Hexagonal KLuTe2 from first principles

KLuTe2 was modelled from CsLuTe2 (P63/mmc) by replacing Cs by K.

How was it computed?
We optimised the atoms and lattice with plane-wave HSE06 in our DFT code, keeping the symmetry. For comparison we relaxed it with r2SCAN (our DFT code), r2SCAN+SOC (our DFT code) and the hybrid CAM-B3LYP+SOC (our DFT code).

Computing times, on virtual CPUs of a shared AMD EPYC server
Method | k-points | One run
HSE06 (our DFT code) | 7×7×2 | 49 s on 4 CPUs
r2SCAN (our DFT code) | 7×7×2 | 46 s on 1 CPU
r2SCAN+SOC (our DFT code) | 7×7×2 | 54 s on 2 CPUs
CAM-B3LYP+SOC (our DFT code) | 4×4×1 | 2.7 min on 4 CPUs
One run is the wall time to compute the 8-atom cell from scratch, at fixed geometry with those k-points, plus any analysis of its bands, orbitals and charges, which differs between methods. Semilocal runs correct the energies, forces and stresses of CAM-B3LYP+SOC (our DFT code) for a coarse k-mesh, and a single run's time leaves them out.

CAM-B3LYP is a long-range-corrected hybrid that was made for molecules, and leaves out a solid's screening. CAM-B3LYP typically makes a semiconductor's gap 2.5 eV too wide.

Where are the atoms?
data_KLuTe2
_symmetry_space_group_name_H-M 'P63/mmc'
_symmetry_Int_Tables_number 194
_cell_length_a 4.415
_cell_length_b 4.415
_cell_length_c 16.492
_cell_angle_alpha 90
_cell_angle_beta 90
_cell_angle_gamma 120
loop_
_atom_site_label
_atom_site_fract_x
_atom_site_fract_y
_atom_site_fract_z
Te1 0.6667 0.3333 0.1022
K1 0.3333 0.6667 0.25
Lu1 0 0 0

K has 6 Te at 3.53 Å; Lu has 6 Te at 3.06 Å.

What is known of its stability?
At 0 K, PBEsol in our DFT code finds no imaginary vibration at the zone centre.

What does the calculation predict?
Property | HSE06 | r2SCAN | r2SCAN+SOC | CAM-B3LYP+SOC
Band gap (eV) | 2.09 | 1.72 | 1.42 | 4.37
Formation energy (eV/atom) | −1.550 | −1.580 | −1.569 | n/a
Volume per atom (Å³) | 34.80 | 34.55 | 34.50 | 35.24
Bulk modulus (GPa) | 30 | 31 | n/a | 30
Harmonic-mean electron mass (m_e) | n/a | 0.468 | 0.467 | n/a
Harmonic-mean hole mass (m_e) | n/a | 0.39 | 0.34 | n/a
Shear modulus (GPa) | 18 | 20 | n/a | 19

In HSE06 the gap is indirect. LDA in the program VASP disagrees on the volume per atom, giving 31.96 Å³.